Relaxed structures: In2Ga3AlN6

In In2Ga3AlN6, one N atom in 18 (site 2 of 6) was replaced by C or O. All runs used one cell of 36 atoms, in which the atoms and the lattice relaxed.

C substituting for N (site 2 of 6) in In2Ga3AlN6 (P3m1), 1 in 18, relaxed in r2SCAN:
{"group": "P31m", "cell": {"a": 5.691, "c": 16.248}, "sites": [["Al", "1a", 0, 0, 0.0024], ["Al", "2b", "1/3", "2/3", 0.0004], ["C", "1a", 0, 0, 0.8823], ["Ga", "3c", 0, 0.3318, 0.4989], ["Ga", "3c", 0, 0.3326, 0.8436], ["Ga", "3c", 0, 0.3352, 0.1554], ["In", "1a", 0, 0, 0.326], ["In", "1a", 0, 0, 0.6734], ["In", "2b", "1/3", "2/3", 0.3277], ["In", "2b", "1/3", "2/3", 0.6689], ["N", "1a", 0, 0, 0.1924], ["N", "1a", 0, 0, 0.5384], ["N", "2b", "1/3", "2/3", 0.1942], ["N", "2b", "1/3", "2/3", 0.5358], ["N", "2b", "1/3", "2/3", 0.8828], ["N", "3c", 0, 0.3319, 0.3808], ["N", "3c", 0, 0.3368, 0.0358], ["N", "3c", 0, 0.3382, 0.724]]}

C substituting for N (site 2 of 6) in In2Ga3AlN6 (P3m1), 1 in 18, relaxed in PBE:
{"group": "P31m", "cell": {"a": 5.749, "c": 16.407}, "sites": [["Al", "1a", 0, 0, 0.9977], ["Al", "2b", "1/3", "2/3", 0.9995], ["C", "1a", 0, 0, 0.1174], ["Ga", "3c", 0, 0.6648, 0.8447], ["Ga", "3c", 0, 0.6681, 0.5012], ["Ga", "3c", 0, 0.6682, 0.1561], ["In", "1a", 0, 0, 0.3269], ["In", "1a", 0, 0, 0.6739], ["In", "2b", "1/3", "2/3", 0.3309], ["In", "2b", "1/3", "2/3", 0.6724], ["N", "1a", 0, 0, 0.4616], ["N", "1a", 0, 0, 0.8075], ["N", "2b", "1/3", "2/3", 0.1169], ["N", "2b", "1/3", "2/3", 0.464], ["N", "2b", "1/3", "2/3", 0.8058], ["N", "3c", 0, 0.6621, 0.2761], ["N", "3c", 0, 0.6631, 0.9645], ["N", "3c", 0, 0.668, 0.6195]]}

C substituting for N (site 2 of 6) in In2Ga3AlN6 (P3m1), 1 in 18, relaxed in r2SCAN+D4:
{"group": "P31m", "cell": {"a": 5.673, "c": 16.202}, "sites": [["Al", "1a", 0, 0, 0.9975], ["Al", "2b", "1/3", "2/3", 0.9996], ["C", "1a", 0, 0, 0.1178], ["Ga", "3c", 0, 0.6648, 0.8446], ["Ga", "3c", 0, 0.6671, 0.1563], ["Ga", "3c", 0, 0.6683, 0.5011], ["In", "1a", 0, 0, 0.3266], ["In", "1a", 0, 0, 0.6742], ["In", "2b", "1/3", "2/3", 0.3311], ["In", "2b", "1/3", "2/3", 0.6724], ["N", "1a", 0, 0, 0.4615], ["N", "1a", 0, 0, 0.8077], ["N", "2b", "1/3", "2/3", 0.1172], ["N", "2b", "1/3", "2/3", 0.4642], ["N", "2b", "1/3", "2/3", 0.8058], ["N", "3c", 0, 0.6617, 0.2759], ["N", "3c", 0, 0.6632, 0.9643], ["N", "3c", 0, 0.6682, 0.6191]]}

O substituting for N (site 2 of 6) in In2Ga3AlN6 (P3m1), 1 in 18, relaxed in r2SCAN:
{"group": "P31m", "cell": {"a": 5.697, "c": 16.209}, "sites": [["Al", "1a", 0, 0, 0.0028], ["Al", "2b", "1/3", "2/3", 0.0024], ["Ga", "3c", 0, 0.6499, 0.8436], ["Ga", "3c", 0, 0.6666, 0.4988], ["Ga", "3c", 0, 0.6673, 0.1551], ["In", "1a", 0, 0, 0.3267], ["In", "1a", 0, 0, 0.6707], ["In", "2b", "1/3", "2/3", 0.3263], ["In", "2b", "1/3", "2/3", 0.6708], ["N", "1a", 0, 0, 0.1904], ["N", "1a", 0, 0, 0.5372], ["N", "2b", "1/3", "2/3", 0.1897], ["N", "2b", "1/3", "2/3", 0.5372], ["N", "2b", "1/3", "2/3", 0.8852], ["N", "3c", 0, 0.6664, 0.3801], ["N", "3c", 0, 0.6683, 0.7277], ["N", "3c", 0, 0.6686, 0.032], ["O", "1a", 0, 0, 0.8871]]}

O substituting for N (site 2 of 6) in In2Ga3AlN6 (P3m1), 1 in 18, relaxed in PBE:
{"group": "P31m", "cell": {"a": 5.761, "c": 16.358}, "sites": [["Al", "1a", 0, 0, 0.9971], ["Al", "2b", "1/3", "2/3", 0.9976], ["Ga", "3c", 0, 0.6491, 0.1565], ["Ga", "3c", 0, 0.6667, 0.5011], ["Ga", "3c", 0, 0.6672, 0.8448], ["In", "1a", 0, 0, 0.329], ["In", "1a", 0, 0, 0.6732], ["In", "2b", "1/3", "2/3", 0.3292], ["In", "2b", "1/3", "2/3", 0.6734], ["N", "1a", 0, 0, 0.4626], ["N", "1a", 0, 0, 0.8094], ["N", "2b", "1/3", "2/3", 0.1147], ["N", "2b", "1/3", "2/3", 0.4628], ["N", "2b", "1/3", "2/3", 0.81], ["N", "3c", 0, 0.6665, 0.6202], ["N", "3c", 0, 0.668, 0.2727], ["N", "3c", 0, 0.6685, 0.9682], ["O", "1a", 0, 0, 0.1128]]}

O substituting for N (site 2 of 6) in In2Ga3AlN6 (P3m1), 1 in 18, relaxed in r2SCAN+D4:
{"group": "P31m", "cell": {"a": 5.679, "c": 16.163}, "sites": [["Al", "1a", 0, 0, 0.997], ["Al", "2b", "1/3", "2/3", 0.9975], ["Ga", "3c", 0, 0.6502, 0.1563], ["Ga", "3c", 0, 0.6665, 0.5012], ["Ga", "3c", 0, 0.6673, 0.845], ["In", "1a", 0, 0, 0.3295], ["In", "1a", 0, 0, 0.6735], ["In", "2b", "1/3", "2/3", 0.3293], ["In", "2b", "1/3", "2/3", 0.6739], ["N", "1a", 0, 0, 0.4629], ["N", "1a", 0, 0, 0.8097], ["N", "2b", "1/3", "2/3", 0.1147], ["N", "2b", "1/3", "2/3", 0.4628], ["N", "2b", "1/3", "2/3", 0.8104], ["N", "3c", 0, 0.6664, 0.6199], ["N", "3c", 0, 0.6684, 0.2722], ["N", "3c", 0, 0.6686, 0.968], ["O", "1a", 0, 0, 0.1129]]}
